Relaxed structures: Zn4S2SeTe

In Zn4S2SeTe, every Zn atom was replaced by Mg or Cd. Each began in the structure of Zn4S2SeTe, and the atoms and the lattice relaxed within its symmetry.

Zn4S2SeTe (I-42m), relaxed in LDA (GPAW):
{"group": "I-42m", "cell": {"a": 5.532, "c": 11.038}, "sites": [["S", "4d", 0, 0.5, 0.25], ["Se", "2b", 0, 0, 0.5], ["Te", "2a", 0, 0, 0], ["Zn", "8i", 0.2389, 0.2389, 0.6362]]}

Mg4S2SeTe (I-42m), relaxed in LDA (GPAW):
{"group": "I-42m", "cell": {"a": 5.872, "c": 11.589}, "sites": [["Mg", "8i", 0.2367, 0.2367, 0.6373], ["S", "4d", 0, 0.5, 0.25], ["Se", "2b", 0, 0, 0.5], ["Te", "2a", 0, 0, 0]]}

Cd4S2SeTe (I-42m), relaxed in LDA (GPAW):
{"group": "I-42m", "cell": {"a": 5.973, "c": 11.917}, "sites": [["Cd", "8i", 0.2398, 0.2398, 0.6354], ["S", "4d", 0, 0.5, 0.25], ["Se", "2b", 0, 0, 0.5], ["Te", "2a", 0, 0, 0]]}
